Relaxed structures: Mg5ZnS2Se2Te2

In Mg5ZnS2Se2Te2, every Zn atom was replaced by Cd or Hg. Each began in the structure of Mg5ZnS2Se2Te2, and the atoms and the lattice relaxed within its symmetry.

Mg5ZnS2Se2Te2 (P1), relaxed in HSE06 (our DFT code):
12
Lattice="-2.5234 -4.2215 5.3711 -2.522 4.2205 5.371 -4.5062 2.1099 -5.4144" pbc="T T T"
Mg -0.184 0.02 0.159
S -2.616 0.067 0.467
Zn -3.22 2.11 1.62
Se -5.698 -2.11 2.196
Se -5.633 2.108 2.223
Mg -6.178 -0.018 3.608
Mg -6.147 4.237 3.605
Te -1.873 -2.112 3.97
Te -1.935 2.111 3.952
Mg -2.679 -0.021 5.551
S -5.132 -0.068 5.834
Mg -5.741 2.11 6.926

Mg5ZnS2Se2Te2 (P1), relaxed in LDA (VASP):
12
Lattice="-2.4782 -4.1631 5.2825 -2.4765 4.1628 5.2831 -4.4586 2.0802 -5.341" pbc="T T T"
Mg -0.189 0.028 0.154
S -2.591 0.091 0.467
Zn -3.174 2.077 1.592
Se -5.615 -2.076 2.136
Se -5.537 2.075 2.179
Mg -6.091 -0.022 3.545
Mg -6.043 4.184 3.533
Te -1.829 -2.079 3.889
Te -1.915 2.079 3.877
Mg -2.634 -0.027 5.475
S -5.062 -0.094 5.749
Mg -5.645 2.083 6.791

Mg5ZnS2Se2Te2 (P1), relaxed in vdW-DF3-opt1 (Quantum ESPRESSO):
12
Lattice="-2.5046 -4.2054 5.3356 -2.5028 4.2045 5.3356 -4.4971 2.1015 -5.3903" pbc="T T T"
Mg -0.188 0.026 0.156
S -2.611 0.079 0.467
Zn -3.206 2.101 1.608
Se -5.67 -2.1 2.166
Se -5.6 2.098 2.203
Mg -6.147 -0.022 3.581
Mg -6.106 4.224 3.573
Te -1.853 -2.102 3.934
Te -1.926 2.101 3.923
Mg -2.661 -0.026 5.521
S -5.107 -0.081 5.8
Mg -5.705 2.103 6.866

Mg5ZnS2Se2Te2 (P1), relaxed in r2SCAN+D4+SOC (our DFT code):
12
Lattice="-2.506 -4.2042 5.337 -2.5044 4.2033 5.3371 -4.494 2.101 -5.389" pbc="T T T"
Mg -0.185 0.024 0.16
S -2.609 0.077 0.465
Zn -3.204 2.101 1.608
Se -5.669 -2.1 2.172
Se -5.599 2.098 2.204
Mg -6.148 -0.02 3.579
Mg -6.112 4.222 3.574
Te -1.857 -2.103 3.939
Te -1.928 2.101 3.924
Mg -2.661 -0.024 5.523
S -5.108 -0.078 5.798
Mg -5.707 2.102 6.873

Mg5ZnS2Se2Te2 (P1), relaxed in r2SCANh (VASP):
12
Lattice="-2.5114 -4.2085 5.3454 -2.5103 4.2079 5.3454 -4.4947 2.1035 -5.393" pbc="T T T"
Mg -0.188 0.017 0.16
S -2.612 0.075 0.467
Zn -3.204 2.116 1.618
Se -5.679 -2.107 2.179
Se -5.607 2.103 2.21
Mg -6.151 -0.021 3.581
Mg -6.126 4.225 3.585
Te -1.866 -2.11 3.949
Te -1.925 2.101 3.933
Mg -2.664 -0.025 5.529
S -5.112 -0.069 5.804
Mg -5.721 2.107 6.886

Mg5CdS2Se2Te2 (P1), relaxed in PBEsol (our DFT code):
12
Lattice="-2.5588 -4.2633 5.421 -2.5589 4.2638 5.4213 -4.5155 2.1317 -5.4386" pbc="T T T"
Te -6.396 4.264 -1.355
Mg -0.163 0.016 0.169
S -2.602 -0.032 0.419
Cd -3.239 2.132 1.651
Se -5.74 -2.133 2.255
Se -5.794 2.134 2.28
Mg -6.207 -0.015 3.641
Mg -6.244 4.279 3.646
Te -1.93 -2.132 4.019
Mg -2.72 -0.015 5.585
S -5.155 0.031 5.846
Mg -5.814 2.132 6.995

Mg5CdS2Se2Te2 (P1), relaxed in r2SCAN (our DFT code):
12
Lattice="-2.5734 -4.2839 5.4437 -2.5734 4.2842 5.4439 -4.5268 2.1419 -5.4545" pbc="T T T"
Te -6.415 4.284 -1.348
Mg -0.156 0.011 0.173
S -2.603 -0.049 0.413
Cd -3.253 2.143 1.653
Se -5.761 -2.144 2.277
Se -5.829 2.144 2.294
Mg -6.238 -0.011 3.655
Mg -6.276 4.296 3.664
Te -1.944 -2.142 4.048
Mg -2.735 -0.011 5.605
S -5.175 0.049 5.861
Mg -5.842 2.142 7.035

Mg5CdS2Se2Te2 (P1), relaxed in r2SCANh (VASP):
12
Lattice="-2.5677 -4.2722 5.4296 -2.5679 4.2738 5.4307 -4.5136 2.1359 -5.439" pbc="T T T"
Te -6.395 4.272 -1.34
Mg -0.155 0.009 0.173
S -2.595 -0.052 0.41
Cd -3.245 2.137 1.65
Se -5.747 -2.138 2.273
Se -5.819 2.14 2.291
Mg -6.221 -0.009 3.646
Mg -6.261 4.286 3.655
Te -1.941 -2.137 4.039
Mg -2.729 -0.011 5.591
S -5.162 0.054 5.845
Mg -5.83 2.138 7.018

Mg5CdS2Se2Te2 (P1), relaxed in LDA (SIESTA):
12
Lattice="-2.5436 -4.2577 5.396 -2.5436 4.2581 5.3963 -4.5073 2.1288 -5.4224" pbc="T T T"
Te -6.38 4.259 -1.361
Mg -0.161 0.017 0.16
S -2.596 -0.028 0.42
Cd -3.22 2.129 1.632
Se -5.724 -2.13 2.238
Se -5.77 2.131 2.265
Mg -6.184 -0.015 3.622
Mg -6.218 4.274 3.625
Te -1.917 -2.129 4
Mg -2.698 -0.016 5.553
S -5.131 0.028 5.822
Mg -5.788 2.128 6.968

Mg5HgS2Se2Te2 (P1), relaxed in PBEsol (our DFT code):
12
Lattice="-2.5573 -4.2695 5.418 -2.5574 4.2714 5.4195 -4.5289 2.1343 -5.4434" pbc="T T T"
Mg -3.701 0.028 -1.783
Te -6.382 4.273 -1.326
Mg -0.177 0.035 0.166
S -2.609 -0.039 0.401
Hg -3.229 2.132 1.716
Se -5.748 -2.138 2.231
Se -5.824 2.14 2.276
Mg -6.191 -0.025 3.624
Te -1.935 -2.134 3.997
Mg -2.726 -0.032 5.577
S -5.155 0.037 5.829
Mg -5.818 2.134 6.971

Mg5HgS2Se2Te2 (P1), relaxed in r2SCAN (our DFT code):
12
Lattice="-2.5731 -4.2901 5.4419 -2.5731 4.292 5.4434 -4.5398 2.1446 -5.4594" pbc="T T T"
Te -6.4 4.292 -1.317
Mg -0.171 0.031 0.169
S -2.61 -0.059 0.394
Hg -3.245 2.144 1.73
Se -5.771 -2.149 2.254
Se -5.863 2.151 2.29
Mg -6.222 -0.022 3.639
Mg -6.291 4.316 3.656
Te -1.95 -2.145 4.027
Mg -2.743 -0.029 5.597
S -5.175 0.058 5.843
Mg -5.848 2.145 7.012

Mg5HgS2Se2Te2 (P1), relaxed in LDA (VASP):
12
Lattice="-2.5336 -4.231 5.3688 -2.5335 4.2331 5.3704 -4.4885 2.1149 -5.3948" pbc="T T T"
Mg -3.669 0.028 -1.771
Te -6.32 4.234 -1.308
Mg -0.176 0.036 0.166
S -2.587 -0.041 0.394
Hg -3.195 2.112 1.698
Se -5.696 -2.118 2.209
Se -5.774 2.121 2.258
Mg -6.134 -0.025 3.59
Te -1.918 -2.114 3.959
Mg -2.7 -0.033 5.53
S -5.108 0.039 5.775
Mg -5.767 2.115 6.906

Mg5HgS2Se2Te2 (P1), relaxed in vdW-DF3-opt1 (Quantum ESPRESSO):
12
Lattice="-2.5601 -4.2774 5.4209 -2.5602 4.2797 5.4227 -4.5323 2.1382 -5.4457" pbc="T T T"
Mg -3.706 0.029 -1.784
Te -6.375 4.281 -1.31
Mg -0.174 0.036 0.168
S -2.604 -0.057 0.391
Hg -3.239 2.137 1.72
Se -5.752 -2.142 2.236
Se -5.852 2.145 2.28
Mg -6.193 -0.025 3.624
Te -1.939 -2.139 4.002
Mg -2.731 -0.033 5.575
S -5.155 0.056 5.822
Mg -5.824 2.138 6.976

Mg5HgS2Se2Te2 (P1), relaxed in r2SCAN+D4+SOC (our DFT code):
12
Lattice="-2.5598 -4.2709 5.4179 -2.5597 4.2729 5.4196 -4.524 2.1348 -5.4391" pbc="T T T"
Te -6.376 4.274 -1.318
Mg -0.173 0.033 0.169
S -2.603 -0.053 0.394
Hg -3.228 2.134 1.719
Se -5.747 -2.139 2.239
Se -5.831 2.141 2.278
Mg -6.194 -0.023 3.622
Mg -6.262 4.298 3.637
Te -1.939 -2.135 4.006
Mg -2.728 -0.031 5.576
S -5.153 0.052 5.82
Mg -5.821 2.135 6.979

Mg5HgS2Se2Te2 (P1), relaxed in r2SCANh (VASP):
12
Lattice="-2.5667 -4.2772 5.4275 -2.5671 4.2804 5.4298 -4.5265 2.1381 -5.444" pbc="T T T"
Te -6.38 4.28 -1.311
Mg -0.171 0.03 0.17
S -2.603 -0.058 0.393
Hg -3.236 2.14 1.729
Se -5.755 -2.144 2.248
Se -5.849 2.144 2.285
Mg -6.204 -0.023 3.629
Mg -6.275 4.303 3.647
Te -1.946 -2.138 4.016
Mg -2.737 -0.028 5.584
S -5.162 0.061 5.827
Mg -5.834 2.141 6.993

Mg5CdS2Se2Te2 (P1), held on the lattice of Mg5ZnS2Se2Te2, relaxed in HSE06 (our DFT code):
12
Lattice="-2.5233 -4.2216 5.3711 -2.5219 4.2206 5.3709 -4.5063 2.1099 -5.4144" pbc="T T T"
Te -6.35 4.22 -1.364
Mg -0.156 0.012 0.177
S -2.578 -0.046 0.392
Cd -3.211 2.11 1.627
Se -5.695 -2.114 2.218
Se -5.764 2.111 2.239
Mg -6.154 -0.014 3.593
Mg -6.198 4.233 3.598
Te -1.908 -2.111 3.981
Mg -2.682 -0.013 5.537
S -5.096 0.045 5.771
Mg -5.75 2.11 6.927

Mg5CdS2Se2Te2 (P1), held on the lattice of Mg5ZnS2Se2Te2, relaxed in PBEsol (our DFT code):
12
Lattice="-2.5021 -4.2017 5.3339 -2.5001 4.2008 5.3341 -4.4994 2.0994 -5.3919" pbc="T T T"
Te -6.329 4.2 -1.374
Mg -0.164 0.019 0.174
S -2.576 -0.032 0.392
Cd -3.192 2.099 1.619
Se -5.67 -2.104 2.182
Se -5.725 2.101 2.217
Mg -6.114 -0.019 3.561
Mg -6.16 4.219 3.563
Te -1.89 -2.1 3.939
Mg -2.659 -0.019 5.506
S -5.067 0.029 5.736
Mg -5.714 2.1 6.865

Mg5CdS2Se2Te2 (P1), held on the lattice of Mg5ZnS2Se2Te2, relaxed in r2SCAN (our DFT code):
12
Lattice="-2.5163 -4.2192 5.3579 -2.5148 4.2182 5.3579 -4.5078 2.1085 -5.4078" pbc="T T T"
Te -6.347 4.217 -1.368
Mg -0.156 0.013 0.18
S -2.576 -0.049 0.388
Cd -3.206 2.109 1.618
Se -5.689 -2.113 2.209
Se -5.757 2.111 2.23
Mg -6.145 -0.014 3.576
Mg -6.189 4.231 3.584
Te -1.903 -2.11 3.972
Mg -2.674 -0.013 5.526
S -5.087 0.048 5.752
Mg -5.741 2.108 6.91

Mg5CdS2Se2Te2 (P1), held on the lattice of Mg5ZnS2Se2Te2, relaxed in r2SCANh (VASP):
12
Lattice="-2.5113 -4.2083 5.3453 -2.5103 4.2078 5.3454 -4.4946 2.1034 -5.3929" pbc="T T T"
Te -6.326 4.206 -1.361
Mg -0.154 0.01 0.18
S -2.568 -0.052 0.386
Cd -3.198 2.106 1.616
Se -5.675 -2.109 2.206
Se -5.747 2.107 2.227
Mg -6.128 -0.013 3.567
Mg -6.176 4.22 3.577
Te -1.901 -2.105 3.964
Mg -2.669 -0.013 5.514
S -5.075 0.053 5.737
Mg -5.73 2.104 6.895

Mg5CdS2Se2Te2 (P1), held on the lattice of Mg5ZnS2Se2Te2, relaxed in LDA (SIESTA):
12
Lattice="-2.4926 -4.1991 5.3203 -2.4905 4.198 5.3204 -4.4905 2.0981 -5.382" pbc="T T T"
Te -6.317 4.197 -1.377
Mg -0.162 0.02 0.165
S -2.571 -0.03 0.396
Cd -3.177 2.098 1.605
Se -5.659 -2.102 2.174
Se -5.709 2.099 2.21
Mg -6.099 -0.019 3.554
Mg -6.14 4.216 3.553
Te -1.881 -2.099 3.929
Mg -2.643 -0.02 5.486
S -5.051 0.027 5.726
Mg -5.696 2.098 6.854
